Co4Sn (R-3m)

Co4Sn was derived from Cu4Sn (R-3m; itself made from Ag4In by substitution) by replacing Cu by Co.

The geometry is from PBEsol (VASP, 500 eV cutoff) under symmetry constraints. Values from the hybrid HSE06 (our DFT code), the machine-learned potential PET-OMat-S and r2SCAN (our DFT code) follow a separate relaxation.

Computing times, on virtual CPUs of a shared AMD EPYC server
Method | k-points | One run
PBEsol (VASP) | 15×15×15 | not given
TM (VASP) | 15×15×15 | not given
r2SCAN (our DFT code) | 15×15×15 | 75 s on 2 CPUs
HSE06 (our DFT code) | 12×12×12 | 84 s on 16 CPUs
PET-OMat-S | n/a | under 1 s on 1 CPU
PBEsol+DMFT (w2dynamics) | 14×14×14 | not given
One run is the wall time to compute the 5-atom cell from scratch, at fixed geometry with those k-points, plus any analysis of its bands, orbitals and charges, which differs between methods. DMFT's k-points and times are for primitive cells, which can have fewer atoms, and one run covers its bands and all the iterations of its loop.

HSE06 tends to make a metal's bands too wide and its moments too large, so a GGA is often nearer to measurement. The density of states is a broadened average over interpolated bands, and can be 20% or more from the value at the Fermi level itself. Bulk Co4Sn was computed with parallel spins. At its relaxed geometry under PBEsol, the lower of two antiparallel starts ends within 15 meV per magnetic atom, so the true order is left open.

Trigonal, R-3m (No. 166, hexagonal axes), with a = 2.760 Å, c = 29.304 Å
Co 6c (0, 0, 0.4068), 6c (0, 0, 0.1984)
Sn 3a (0, 0, 0)

At 0 K, r2SCAN finds almost no stiffness against one strain. In PBEsol it is unstable against its elements.

Property | PBEsol | HSE06 | PET-OMat-S | r2SCAN
Formation energy (eV/atom) | 0.444 | n/a | 0.443 | 0.463
Spin moment per atom (μB) | 1.24 | 1.75 | n/a | 1.48
Volume per atom (Å³) | 12.89 | n/a | 13.44 | 13.52
Bulk modulus (GPa) | n/a | n/a | 136 | n/a
Density of states at E_F (states/eV per atom) | 1.30 | 0.38 | n/a | 0.91
Highest phonon at Γ (cm⁻¹) | n/a | n/a | 244 | 252

It has no band gap in PBEsol, and the states at the Fermi level are mainly Co d. It has none in HSE06 either. Dynamical mean-field theory (PBEsol+DMFT in w2dynamics; U = 7.3 eV and J = 0.88 eV on Co d) describes the paramagnet at 600 K. Such results depend on U and J. The paramagnet is a metal whose quasiparticles are damped, so its mass enhancement is rough. It has a mass enhancement of 2.7 and unscreened d moments of up to 1.2 μB.